Relaxed structures: W2Re

In W2Re, every Re atom was replaced by Co, Nb or Ta. Each began in the structure of W2Re, and the atoms and the lattice relaxed within its symmetry.

W2Re (Cmmm), relaxed in HSEsol:
{"group": "Cmmm", "cell": {"a": 4.406, "b": 13.246, "c": 3.116}, "sites": [["Re", "4i", 0, 0.1681, 0], ["W", "2b", 0, 0.5, 0], ["W", "2d", 0, 0, 0.5], ["W", "4j", 0, 0.3341, 0.5]]}

W2Co (Cmmm), relaxed in r2SCAN:
{"group": "Cmmm", "cell": {"a": 3.908, "b": 11.856, "c": 3.626}, "sites": [["Co", "4i", 0, 0.1764, 0], ["W", "2b", 0, 0.5, 0], ["W", "2d", 0, 0, 0.5], ["W", "4j", 0, 0.3252, 0.5]]}

W2Co (Cmmm), relaxed in PBEsol:
{"group": "Cmmm", "cell": {"a": 3.892, "b": 11.752, "c": 3.629}, "sites": [["Co", "4i", 0, 0.1759, 0], ["W", "2b", 0, 0.5, 0], ["W", "2d", 0, 0, 0.5], ["W", "4j", 0, 0.3255, 0.5]]}

W2Co (Cmmm), relaxed in HSE06:
{"group": "Cmmm", "cell": {"a": 3.783, "b": 11.949, "c": 3.689}, "sites": [["Co", "4i", 0, 0.1778, 0], ["W", "2b", 0, 0.5, 0], ["W", "2d", 0, 0, 0.5], ["W", "4j", 0, 0.3252, 0.5]]}

W2Ta (Cmmm), relaxed in HSEsol:
{"group": "Cmmm", "cell": {"a": 4.499, "b": 13.501, "c": 3.18}, "sites": [["Ta", "4i", 0, 0.1665, 0], ["W", "2b", 0, 0.5, 0], ["W", "2d", 0, 0, 0.5], ["W", "4j", 0, 0.336, 0.5]]}

W2Ta (Cmmm), relaxed in HSE06:
{"group": "Cmmm", "cell": {"a": 4.53, "b": 13.583, "c": 3.198}, "sites": [["Ta", "4i", 0, 0.1665, 0], ["W", "2b", 0, 0.5, 0], ["W", "2d", 0, 0, 0.5], ["W", "4j", 0, 0.3362, 0.5]]}

W2Nb (Cmmm), held on the lattice of W2Re, relaxed in r2SCAN:
{"group": "Cmmm", "cell": {"a": 4.442, "b": 13.339, "c": 3.144}, "sites": [["Nb", "4i", 0, 0.1661, 0], ["W", "2b", 0, 0.5, 0], ["W", "2d", 0, 0, 0.5], ["W", "4j", 0, 0.3352, 0.5]]}

W2Nb (Cmmm), held on the lattice of W2Re, relaxed in PBEsol:
{"group": "Cmmm", "cell": {"a": 4.421, "b": 13.284, "c": 3.132}, "sites": [["Nb", "4i", 0, 0.1661, 0], ["W", "2b", 0, 0.5, 0], ["W", "2d", 0, 0, 0.5], ["W", "4j", 0, 0.335, 0.5]]}

W2Nb (Cmmm), held on the lattice of W2Re, relaxed in HSE06:
{"group": "Cmmm", "cell": {"a": 4.429, "b": 13.317, "c": 3.133}, "sites": [["Nb", "4i", 0, 0.1661, 0], ["W", "2b", 0, 0.5, 0], ["W", "2d", 0, 0, 0.5], ["W", "4j", 0, 0.3352, 0.5]]}
